Relaxed structures: GaAs

In GaAs, a fraction x of the As atoms was replaced by P. Every composition used one cell of 8 atoms with 4 of these sites, and the atoms and the lattice relaxed.

GaAs (Cmc21), relaxed in optB88-vdW (SIESTA):
{"group": "Cmc2_1", "cell": {"a": 4.072, "b": 7.047, "c": 6.714}, "sites": [["As", "4a", 0, 0.3332, 0.1261], ["Ga", "4a", 0, 0.3333, 0.5]]}

Ga4As3P (Cm), relaxed in r2SCAN (VASP):
{"group": "Cm", "cell": {"a": 14.733, "b": 3.955, "c": 6.848, "beta": 117.68}, "sites": [["As", "2a", 0.187, 0.5, 0.3542], ["As", "2a", 0.4353, 0.5, 0.2692], ["As", "2a", 0.4383, 0, 0.7715], ["Ga", "2a", 0.004, 0, 0.6701], ["Ga", "2a", 0.2467, 0.5, 0.0736], ["Ga", "2a", 0.2497, 0, 0.5887], ["Ga", "2a", 0.4998, 0, 0.1677], ["P", "2a", 0.1871, 0, 0.8527]]}

Ga2AsP (Cm), relaxed in r2SCAN (VASP):
{"group": "Cm", "cell": {"a": 14.588, "b": 3.917, "c": 6.784, "beta": 117.67}, "sites": [["As", "2a", 0.0647, 0, 0.7317], ["As", "2a", 0.3118, 0, 0.644], ["Ga", "2a", 0.0007, 0.5, 0.8393], ["Ga", "2a", 0.2464, 0.5, 0.4063], ["Ga", "2a", 0.2536, 0, 0.9271], ["Ga", "2a", 0.4993, 0.5, 0.3275], ["P", "2a", 0.0615, 0.5, 0.2277], ["P", "2a", 0.3143, 0.5, 0.1487]]}

Ga2AsP (Cm), relaxed in optB88-vdW (SIESTA):
{"group": "Cm", "cell": {"a": 14.855, "b": 3.989, "c": 6.904, "beta": 117.67}, "sites": [["As", "2a", 0.1884, 0.5, 0.3563], ["As", "2a", 0.4353, 0.5, 0.268], ["Ga", "2a", 0.0006, 0, 0.672], ["Ga", "2a", 0.2465, 0.5, 0.0732], ["Ga", "2a", 0.2534, 0, 0.5937], ["Ga", "2a", 0.4996, 0, 0.161], ["P", "2a", 0.1855, 0, 0.8514], ["P", "2a", 0.4384, 0, 0.7722]]}

Ga4AsP3 (Cm), relaxed in r2SCAN (VASP):
{"group": "Cm", "cell": {"a": 14.449, "b": 3.879, "c": 6.717, "beta": 117.69}, "sites": [["As", "2a", 0.4365, 0.5, 0.6038], ["Ga", "2a", 0.0005, 0, 0.3277], ["Ga", "2a", 0.0033, 0.5, 0.8424], ["Ga", "2a", 0.2461, 0.5, 0.4136], ["Ga", "2a", 0.2503, 0, 0.9165], ["P", "2a", 0.1856, 0, 0.5193], ["P", "2a", 0.1884, 0.5, 0.0216], ["P", "2a", 0.437, 0, 0.1029]]}

GaP (Cmc21), relaxed in r2SCAN (VASP):
{"group": "Cmc2_1", "cell": {"a": 3.841, "b": 6.651, "c": 6.333}, "sites": [["Ga", "4a", 0, 0.3333, 0.5], ["P", "4a", 0, 0.3334, 0.1261]]}

GaP (Cmc21), relaxed in PBEsol (VASP):
{"group": "Cmc2_1", "cell": {"a": 3.832, "b": 6.634, "c": 6.315}, "sites": [["Ga", "4a", 0, 0.3333, 0.5], ["P", "4a", 0, 0.3333, 0.1261]]}

GaP (Cmc21), relaxed in optB88-vdW (SIESTA):
{"group": "Cmc2_1", "cell": {"a": 3.906, "b": 6.762, "c": 6.451}, "sites": [["Ga", "4a", 0, 0.3333, 0.4998], ["P", "4a", 0, 0.3333, 0.1263]]}
